Relaxed structures: TiFeP

Films of TiFeP with (10-10) faces were cut to different thicknesses. Each has the bulk's composition, and bare surfaces. The in-plane lattice was held at the bulk's, and all atoms relaxed.

TiFeP (P-62m), relaxed in PBEsol:
{"group": "P-62m", "cell": {"a": 5.902, "c": 3.537}, "sites": [["Fe", "3g", 0, 0.7569, 0.5], ["P", "1a", 0, 0, 0], ["P", "2d", "1/3", "2/3", 0.5], ["Ti", "3f", 0, 0.4203, 0]]}

The (10-10) surface of TiFeP (P-62m), 5.1 Å film, spin-polarized, relaxed in PBEsol:
9
Lattice="5.9021 0 0 0 3.5371 0 0 0 17.2963" pbc="T T F"
Ti 4.191 0 6.604
P 5.9 1.769 6.866
Fe 2.24 1.769 7.361
Ti 0.444 0 8.648
P 2.942 0 8.648
Fe 4.415 1.769 8.648
Fe 2.24 1.769 9.935
P 5.9 1.769 10.43
Ti 4.191 0 10.692

The (10-10) surface of TiFeP (P-62m), 5.1 Å film, spin-polarized, relaxed in r2SCAN (doubtful):
9
Lattice="5.9271 0 0 0 3.5588 0 0 0 17.2963" pbc="T T F"
Ti 4.21 0 6.545
P 5.907 1.779 6.862
Fe 2.268 1.779 7.221
Ti 0.487 0 8.648
P 2.963 0 8.648
Fe 4.379 1.779 8.648
Fe 2.268 1.779 10.075
P 5.907 1.779 10.434
Ti 4.21 0 10.751

The (10-10) surface of TiFeP (P-62m), 10.2 Å film, spin-polarized, relaxed in PBEsol:
18
Lattice="5.9021 0 0 0 3.5371 0 0 0 22.4077" pbc="T T F"
Ti 4.153 0 6.634
P 5.894 1.769 6.826
Fe 2.254 1.769 7.356
Ti 0.451 0 8.583
Fe 4.395 1.769 8.605
P 2.917 0 8.736
Fe 2.246 1.769 9.923
P 0.025 1.769 10.323
Ti 4.225 0 10.817
Ti 1.273 0 11.59
P 2.976 1.769 12.085
Fe 5.197 1.769 12.485
P 5.868 0 13.671
Ti 3.402 0 13.824
Fe 1.444 1.769 13.802
Fe 5.205 1.769 15.052
P 2.943 1.769 15.581
Ti 1.202 0 15.774

The (10-10) surface of TiFeP (P-62m), 10.2 Å film, spin-polarized, relaxed in r2SCAN (doubtful):
18
Lattice="5.9271 0 0 0 3.5588 0 0 0 22.4077" pbc="T T F"
Ti 4.223 0 6.475
P 5.925 1.779 6.739
Fe 2.272 1.779 7.171
Ti 0.479 0 8.53
Fe 4.414 1.779 8.519
P 2.969 0 8.602
Fe 2.226 1.779 9.898
P 5.911 1.779 10.286
Ti 4.18 0 10.766
Ti 1.216 0 11.641
P 2.948 1.779 12.122
Fe 5.189 1.779 12.509
P 0.005 0 13.806
Ti 3.443 0 13.878
Fe 1.451 1.779 13.888
Fe 5.236 1.779 15.236
P 2.961 1.779 15.669
Ti 1.259 0 15.932

The (10-10) surface of TiFeP (P-62m), 15.3 Å film, spin-polarized, relaxed in PBEsol:
27
Lattice="5.9021 0 0 0 3.5371 0 0 0 27.5191" pbc="T T F"
Ti 4.141 0 6.632
P 5.881 1.769 6.827
Fe 2.24 1.769 7.355
Ti 0.441 0 8.583
Fe 4.384 1.769 8.605
P 2.908 0 8.733
Fe 2.23 1.769 9.922
P 0.012 1.769 10.325
Ti 4.22 0 10.806
Ti 1.256 0 11.6
P 2.975 1.769 12.057
Fe 5.211 1.769 12.519
P 0.027 0 13.76
Ti 3.446 0 13.76
Fe 1.46 1.769 13.76
Fe 5.211 1.769 15
P 2.975 1.769 15.462
Ti 1.256 0 15.919
Ti 4.22 0 16.713
P 0.012 1.769 17.195
Fe 2.23 1.769 17.597
P 2.908 0 18.786
Ti 0.441 0 18.936
Fe 4.384 1.769 18.915
Fe 2.24 1.769 20.165
P 5.881 1.769 20.692
Ti 4.141 0 20.887

The (10-10) surface of TiFeP (P-62m), 15.3 Å film, spin-polarized, relaxed in r2SCAN (doubtful):
27
Lattice="5.9271 0 0 0 3.5588 0 0 0 27.5191" pbc="T T F"
Ti 4.219 0 6.358
P 5.921 1.779 6.622
Fe 2.269 1.779 7.054
Ti 0.476 0 8.409
Fe 4.41 1.779 8.408
P 2.962 0 8.485
Fe 2.222 1.779 9.791
P 5.907 1.779 10.171
Ti 4.177 0 10.651
Ti 1.203 0 11.532
P 2.962 1.779 11.993
Fe 5.217 1.779 12.428
P 0.028 0 13.76
Ti 3.48 0 13.76
Fe 1.505 1.779 13.76
Fe 5.217 1.779 15.092
P 2.962 1.779 15.526
Ti 1.203 0 15.987
Ti 4.177 0 16.868
P 5.907 1.779 17.348
Fe 2.222 1.779 17.728
P 2.962 0 19.034
Ti 0.476 0 19.11
Fe 4.41 1.779 19.111
Fe 2.269 1.779 20.465
P 5.921 1.779 20.897
Ti 4.219 0 21.161

The (10-10) surface of TiFeP (P-62m), 20.4 Å film, spin-polarized, relaxed in PBEsol:
36
Lattice="5.9021 0 0 0 3.5371 0 0 0 32.6305" pbc="T T F"
Ti 4.135 0 6.632
P 5.874 1.769 6.827
Fe 2.233 1.769 7.354
Ti 0.434 0 8.583
Fe 4.376 1.769 8.604
P 2.901 0 8.732
Fe 2.223 1.769 9.923
P 0.006 1.769 10.325
Ti 4.212 0 10.804
Ti 1.25 0 11.6
P 2.969 1.769 12.058
Fe 5.205 1.769 12.518
P 0.021 0 13.759
Ti 3.441 0 13.76
Fe 1.454 1.769 13.76
Fe 5.204 1.769 15.001
P 2.97 1.769 15.464
Ti 1.26 0 15.909
Ti 4.211 0 16.722
P 0.019 1.769 17.166
Fe 2.253 1.769 17.629
Ti 0.49 0 18.87
P 2.972 0 18.872
Fe 4.405 1.769 18.871
Fe 2.254 1.769 20.113
P 0.018 1.769 20.572
Ti 4.201 0 21.031
Ti 1.261 0 21.826
P 2.957 1.769 22.306
Fe 5.174 1.769 22.708
P 5.852 0 23.898
Ti 3.385 0 24.047
Fe 1.425 1.769 24.027
Fe 5.184 1.769 25.277
P 2.923 1.769 25.804
Ti 1.184 0 25.999

The (10-10) surface of TiFeP (P-62m), 20.4 Å film, spin-polarized, relaxed in r2SCAN (doubtful):
36
Lattice="5.9271 0 0 0 3.5588 0 0 0 32.6305" pbc="T T F"
Ti 4.167 0 6.327
P 5.899 1.779 6.53
Fe 2.237 1.779 7.012
Ti 0.46 0 8.335
Fe 4.398 1.779 8.345
P 2.9 0 8.492
Fe 2.232 1.779 9.703
P 0.026 1.779 10.1
Ti 4.21 0 10.569
Ti 1.23 0 11.448
P 2.967 1.779 11.869
Fe 5.213 1.779 12.32
Ti 3.479 0 13.646
P 0.03 0 13.662
Fe 1.511 1.779 13.65
Fe 5.214 1.779 14.994
P 2.978 1.779 15.419
Ti 1.23 0 15.864
Ti 4.193 0 16.767
P 0.015 1.779 17.211
Fe 2.25 1.779 17.636
Ti 0.515 0 18.984
P 2.993 0 18.969
Fe 4.474 1.779 18.981
Fe 2.249 1.779 20.311
P 0.003 1.779 20.761
Ti 4.193 0 21.183
Ti 1.247 0 22.061
P 2.99 1.779 22.531
Fe 5.196 1.779 22.928
P 5.863 0 24.139
Ti 3.424 0 24.295
Fe 1.435 1.779 24.286
Fe 5.2 1.779 25.618
P 2.935 1.779 26.101
Ti 1.204 0 26.304
